Relaxed structures: Au3CuIn

Films of Au3CuIn with (001) faces were cut to different thicknesses. Each has the bulk's composition, and bare surfaces. Indices refer to the conventional cell of the ordered crystal (P21/c). The in-plane lattice was held at the bulk's, and all atoms relaxed.

The (001) surface of Au3CuIn (P21/c), 4.2 Å film, relaxed in r2SCAN:
10
Lattice="7.3275 0 0 0 5.5997 0 0 0 16.3693" pbc="T T F"
In 4.454 2.798 6.615
Au 4.661 5.552 6.905
Au 7.014 1.639 7.118
Cu 6.999 4.279 7.301
Au 2.429 1.401 8.159
Au 2.285 4.198 8.211
Cu 5.041 1.32 9.068
Au 5.027 3.961 9.252
Au 0.052 0.048 9.464
In 0.259 2.802 9.754

The (001) surface of Au3CuIn (P21/c), 4.2 Å film, relaxed in PBEsol:
10
Lattice="7.256 0 0 0 5.5635 0 0 0 16.3693" pbc="T T F"
In 4.422 2.787 6.668
Au 4.592 5.534 6.952
Au 6.945 1.589 7.106
Cu 6.922 4.234 7.267
Au 2.388 1.393 8.171
Au 2.279 4.171 8.198
Cu 5.001 1.33 9.102
Au 4.978 3.974 9.263
Au 0.075 0.03 9.417
In 0.245 2.777 9.701

The (001) surface of Au3CuIn (P21/c), 8.3 Å film, relaxed in r2SCAN:
20
Lattice="7.3275 0 0 0 5.5997 0 0 0 20.521" pbc="T T F"
In 4.19 2.857 6.683
Au 4.297 5.557 6.925
Au 6.527 1.555 7.386
Au 1.795 4.21 7.378
Cu 6.526 4.245 7.382
Au 1.954 1.391 7.504
Cu 4.291 1.422 9.065
Au 4.824 4.17 9.423
Au 0.262 5.47 9.468
In 0.647 2.72 9.661
In 2.759 5.52 10.86
Au 5.91 1.37 11.098
Au 3.144 2.67 11.053
Cu 6.442 4.222 11.456
Au 1.452 4.191 13.017
Au 1.611 1.411 13.143
Cu 4.208 1.445 13.139
Au 4.207 4.355 13.135
Au 6.437 2.757 13.596
In 6.544 0.057 13.838

The (001) surface of Au3CuIn (P21/c), 12.5 Å film, relaxed in r2SCAN:
30
Lattice="7.3275 0 0 0 5.5997 0 0 0 24.6726" pbc="T T F"
In 4.24 2.89 6.616
Au 4.42 0.046 6.834
Au 6.697 1.677 7.257
Cu 6.758 4.445 7.337
Au 2.008 4.316 7.805
Au 2.122 1.494 7.869
Cu 4.698 1.387 9.08
Au 4.924 4.115 9.206
Au 7.317 0.084 9.635
In 0.338 2.89 9.67
In 2.85 5.565 10.545
Au 3.178 2.766 10.829
Cu 6.048 4.086 11.528
Au 5.479 1.174 11.572
Au 0.939 1.411 12.127
Au 1.16 4.188 12.545
Cu 3.379 1.513 13.145
Au 3.948 4.425 13.1
Au 6.248 2.834 13.843
In 6.577 0.034 14.127
In 1.761 2.71 15.002
Au 2.109 5.516 15.037
Au 4.502 1.485 15.467
Cu 4.728 4.212 15.593
Au 7.305 4.105 16.804
Au 0.091 1.284 16.867
Cu 2.668 1.155 17.336
Au 2.729 3.923 17.416
Au 5.006 5.554 17.838
In 5.187 2.71 18.057

The (001) surface of Au3CuIn (P21/c), 12.5 Å film, relaxed in PBEsol:
30
Lattice="7.256 0 0 0 5.5635 0 0 0 24.6726" pbc="T T F"
In 4.363 2.893 6.646
Au 4.504 0.091 6.871
Au 6.808 1.629 7.315
Cu 6.832 4.407 7.402
Au 2.134 4.319 7.916
Au 2.26 1.522 7.972
Cu 4.816 1.416 9.124
Au 4.917 4.142 9.188
Au 0.036 0.06 9.734
In 0.399 2.85 9.718
In 2.859 0.012 10.547
Au 3.204 2.767 10.809
Cu 5.92 3.903 11.517
Au 5.457 1.102 11.625
Au 0.969 1.403 12.214
Au 1.109 4.16 12.459
Au 3.877 4.461 13.048
Cu 3.415 1.66 13.155
Au 6.131 2.797 13.864
In 6.475 5.552 14.125
Au 2.043 5.504 14.938
In 1.68 2.713 14.954
Au 4.417 1.421 15.485
Cu 4.519 4.148 15.548
Au 7.074 4.041 16.701
Au 7.2 1.245 16.757
Cu 2.502 1.157 17.271
Au 2.526 3.934 17.358
Au 4.83 5.473 17.802
In 4.971 2.67 18.027

The (001) surface of Au3CuIn (P21/c), 16.6 Å film, relaxed in r2SCAN:
40
Lattice="7.3275 0 0 0 5.5997 0 0 0 28.8242" pbc="T T F"
In 4.063 2.834 6.604
Au 4.228 5.59 6.781
Au 6.516 1.631 7.276
Cu 6.523 4.332 7.253
Au 1.779 4.21 7.647
Au 1.94 1.397 7.792
Cu 4.523 1.303 9.039
Au 4.741 4.088 9.165
Au 7.267 5.514 9.511
In 0.315 2.75 9.756
In 2.694 5.493 10.52
Au 3.115 2.629 10.837
Au 5.686 1.333 11.383
Cu 5.873 4.145 11.47
Au 0.97 4.189 12.437
Au 1.067 1.398 12.504
Au 3.756 4.384 13.031
Cu 3.687 1.489 13.187
Au 6.022 2.839 13.832
In 6.244 0.048 13.925
In 1.875 2.848 14.899
Au 2.097 0.039 14.992
Cu 4.432 4.288 15.637
Au 4.363 1.584 15.793
Au 7.052 4.198 16.32
Au 7.149 1.389 16.387
Cu 2.246 1.345 17.354
Au 2.433 4.133 17.441
Au 5.004 5.429 17.987
In 5.426 2.693 18.305
In 0.476 5.55 19.068
Au 0.853 2.714 19.313
Au 3.378 1.288 19.659
Cu 3.596 4.103 19.785
Au 6.179 4.197 21.032
Au 6.34 1.41 21.177
Au 1.604 4.431 21.548
Cu 1.596 1.533 21.571
Au 3.891 2.79 22.043
In 4.056 0.034 22.22

The (001) surface of Au3CuIn (P21/c), 16.6 Å film, relaxed in PBEsol:
40
Lattice="7.256 0 0 0 5.5635 0 0 0 28.8242" pbc="T T F"
In 4.172 2.804 6.645
Au 4.351 5.558 6.841
Au 6.624 1.604 7.356
Cu 6.669 4.326 7.361
Au 1.97 4.191 7.861
Au 2.082 1.397 7.953
Cu 4.625 1.304 9.083
Au 4.813 4.056 9.171
Au 0.02 5.508 9.65
In 0.334 2.751 9.812
In 2.805 5.481 10.569
Au 3.168 2.655 10.85
Au 5.619 1.284 11.476
Cu 5.806 4.07 11.526
Au 1.065 1.381 12.417
Au 0.99 4.157 12.403
Au 3.734 4.337 13.08
Cu 3.625 1.49 13.196
Au 6.014 2.813 13.883
In 6.242 0.031 13.973
Au 2.026 0.032 14.941
In 1.797 2.813 14.851
Cu 4.415 4.272 15.628
Au 4.306 1.555 15.745
Au 7.05 1.375 16.421
Au 6.975 4.162 16.407
Cu 2.234 1.288 17.299
Au 2.421 4.066 17.349
Au 4.872 5.437 17.974
In 5.235 2.7 18.256
In 0.45 5.533 19.013
Au 0.764 2.726 19.174
Au 3.227 1.274 19.653
Cu 3.414 4.086 19.741
Au 5.958 4.178 20.872
Au 6.07 1.409 20.963
Cu 1.371 1.544 21.463
Au 1.416 4.385 21.468
Au 3.689 2.776 21.983
In 3.868 0.022 22.18
